Relaxed structures: Bi2RuScO6

In Bi2RuScO6, one Bi atom in 6 (site 1 of 2) was replaced by Si or Sn. All runs used one cell of 30 atoms, in which the atoms and the lattice relaxed.

Bi2RuScO6 (R3), spin-polarized, relaxed in PBEsol (VASP):
{"group": "R3", "cell": {"a": 5.686, "c": 13.648}, "sites": [["Bi", "3a", 0, 0, 0.4928], ["Bi", "3a", 0, 0, 0.9904], ["O", "9b", 0.0892, 0.3519, 0.2855], ["O", "9b", 0.0946, 0.7423, 0.793], ["Ru", "3a", 0, 0, 0.2142], ["Sc", "3a", 0, 0, 0.7209]]}

Si substituting for Bi (site 1 of 2) in Bi2RuScO6 (R3), 1 in 6, spin-polarized, relaxed in PBEsol (VASP):
30
Lattice="-5.4953 0 0 -2.7477 -4.7591 0 0 0 14.1714" pbc="T T T"
Sc -5.495 -3.173 0.785
O -4.228 -4.366 1.809
O -7.162 -3.673 1.809
O -5.096 -1.479 1.809
Bi -2.748 -1.586 2.431
Ru 0 0 3.096
O -3.248 -3.056 4.127
O -1.224 -1.285 4.127
O -3.77 -0.418 4.127
Bi -5.495 -3.173 4.715
Sc -2.748 -1.586 5.645
O -2.017 -3.304 6.578
O -4.6 -1.36 6.578
O -1.626 -0.095 6.578
Si 0 0 7.356
Ru -5.495 -3.173 7.494
O -6.766 -4.49 8.533
O -3.72 -3.614 8.533
O -6.001 -1.414 8.533
Bi -2.748 -1.586 9.17
Sc 0 0 10.143
O -2.321 -3.078 11.119
O -4.253 -1.21 11.119
O -1.669 -0.471 11.119
Bi -5.495 -3.173 11.815
Ru -2.748 -1.586 12.394
O -5.913 -4.709 13.513
O -3.956 -2.766 13.513
O -6.617 -2.043 13.513
Bi 0 0 14.118

Sn substituting for Bi (site 1 of 2) in Bi2RuScO6 (R3), 1 in 6, spin-polarized, relaxed in PBEsol (VASP):
30
Lattice="-5.6562 0 0 -2.8281 -4.8984 0 0 0 13.8113" pbc="T T T"
Sc -5.656 -3.266 0.73
O -4.369 -4.517 1.71
O -7.384 -3.754 1.71
O -5.216 -1.525 1.71
Bi -2.828 -1.633 2.238
Ru 0 0 2.936
O -3.289 -3.177 3.922
O -1.261 -1.26 3.922
O -3.935 -0.462 3.922
Bi -5.656 -3.266 4.521
Sc -2.828 -1.633 5.369
O -5.265 -4.783 6.341
O -7.166 -2.846 6.341
O -4.538 -2.168 6.341
Sn 0 0 6.826
Ru -5.656 -3.266 7.577
O -6.867 -4.503 8.611
O -3.98 -3.696 8.611
O -6.122 -1.599 8.611
Bi -2.828 -1.633 9.088
Sc 0 0 9.92
O -2.376 -3.166 10.948
O -4.382 -1.258 10.948
O -1.726 -0.475 10.948
Bi -5.656 -3.266 11.401
Ru -2.828 -1.633 12.156
O -6.132 -4.815 13.142
O -4.077 -2.903 13.142
O -6.76 -2.079 13.142
Bi 0 0 13.667
